Relaxed structures: Hf2TaS4Se2

In Hf2TaS4Se2, one Ta atom in 4 was replaced by Fe or Y. All runs used one cell of 36 atoms, in which the atoms and the lattice relaxed.

Hf2TaS4Se2 (P3m1), relaxed in rVV10:
{"group": "P3m1", "cell": {"a": 3.626, "c": 17.982}, "sites": [["Hf", "1a", 0, 0, 0.0093], ["Hf", "1a", 0, 0, 0.3347], ["S", "1b", "1/3", "2/3", 0.2527], ["S", "1b", "1/3", "2/3", 0.5774], ["S", "1c", "2/3", "1/3", 0.0896], ["S", "1c", "2/3", "1/3", 0.4167], ["Se", "1b", "1/3", "2/3", 0.9155], ["Se", "1c", "2/3", "1/3", 0.7477], ["Ta", "1a", 0, 0, 0.6563]]}

Fe substituting for Ta in Hf2TaS4Se2 (P3m1), 1 in 4, relaxed in rVV10:
36
Lattice="7.2571 0.0102 -0.0065 -3.6197 6.2707 0.0081 -0.0188 0.0159 17.8668" pbc="T T T"
Se 0.01 2.074 1.53
Se 3.644 2.088 1.54
Se -1.805 5.205 1.536
Se 1.838 5.209 1.533
Se 5.504 1.021 4.515
Se 1.827 1.065 4.485
Se -0.005 4.191 4.506
Se 3.658 4.382 4.753
Fe 0.08 0.336 6.081
Ta 1.739 3.01 6.126
Ta 5.536 2.957 6.088
Ta -0.118 6.196 6.269
S 1.918 5.36 7.307
S -1.94 5.277 7.435
S 3.629 2.075 7.524
S 0.018 2.12 7.605
S 1.789 1.05 10.392
S 5.416 1.054 10.386
S -0.021 4.195 10.386
S 3.603 4.197 10.383
Hf 1.792 3.145 11.86
Hf 5.421 3.15 11.851
Hf -0.016 6.281 11.875
Hf 3.612 6.285 11.868
S -0.021 2.099 13.335
S 3.61 2.104 13.333
S -1.83 5.228 13.343
S 1.799 5.234 13.341
S 1.805 1.046 16.27
S 5.425 1.051 16.266
S -0.008 4.187 16.274
S 3.618 4.187 16.266
Hf 1.807 3.138 17.712
Hf 5.437 3.145 17.705
Hf -0.003 6.275 17.736
Hf 3.625 6.28 17.711

Y substituting for Ta in Hf2TaS4Se2 (P3m1), 1 in 4, relaxed in rVV10:
{"group": "P3m1", "cell": {"a": 7.359, "c": 17.899}, "sites": [["Hf", "1a", 0, 0, 0.6654], ["Hf", "1a", 0, 0, 0.9906], ["Hf", "3d", 0.0001, 0.5, 0.9903], ["Hf", "3d", 0.5, 0, 0.6659], ["S", "1b", "1/3", "2/3", 0.5853], ["S", "1b", "1/3", "2/3", 0.9109], ["S", "1c", "2/3", "1/3", 0.4198], ["S", "1c", "2/3", "1/3", 0.7469], ["S", "3d", 0.1664, 0.3328, 0.7467], ["S", "3d", 0.1819, 0.3638, 0.4237], ["S", "3d", 0.3331, 0.1666, 0.9111], ["S", "3d", 0.3337, 0.1669, 0.5844], ["Se", "1b", "1/3", "2/3", 0.2512], ["Se", "1c", "2/3", "1/3", 0.0831], ["Se", "3d", 0.1667, 0.3335, 0.0834], ["Se", "3d", 0.3468, 0.1734, 0.2513], ["Ta", "3d", 0.5004, 0.0008, 0.342], ["Y", "1a", 0, 0, 0.3505]]}

Y substituting for Ta in Hf2TaS4Se2 (P3m1), 1 in 4, relaxed in r2SCAN+rVV10:
{"group": "P3m1", "cell": {"a": 7.279, "c": 17.952}, "sites": [["Hf", "1a", 0, 0, 0.6655], ["Hf", "1a", 0, 0, 0.9914], ["Hf", "3d", 0, 0.5, 0.6658], ["Hf", "3d", 0, 0.5, 0.9912], ["S", "1b", "1/3", "2/3", 0.5862], ["S", "1b", "1/3", "2/3", 0.9127], ["S", "1c", "2/3", "1/3", 0.4179], ["S", "1c", "2/3", "1/3", 0.7457], ["S", "3d", 0.1665, 0.3329, 0.7455], ["S", "3d", 0.1823, 0.3646, 0.422], ["S", "3d", 0.3332, 0.1666, 0.9128], ["S", "3d", 0.3336, 0.1668, 0.5856], ["Se", "1b", "1/3", "2/3", 0.2527], ["Se", "1c", "2/3", "1/3", 0.0818], ["Se", "3d", 0.1667, 0.3334, 0.082], ["Se", "3d", 0.3478, 0.1739, 0.2526], ["Ta", "3d", 0.5003, 0.0006, 0.3413], ["Y", "1a", 0, 0, 0.3495]]}
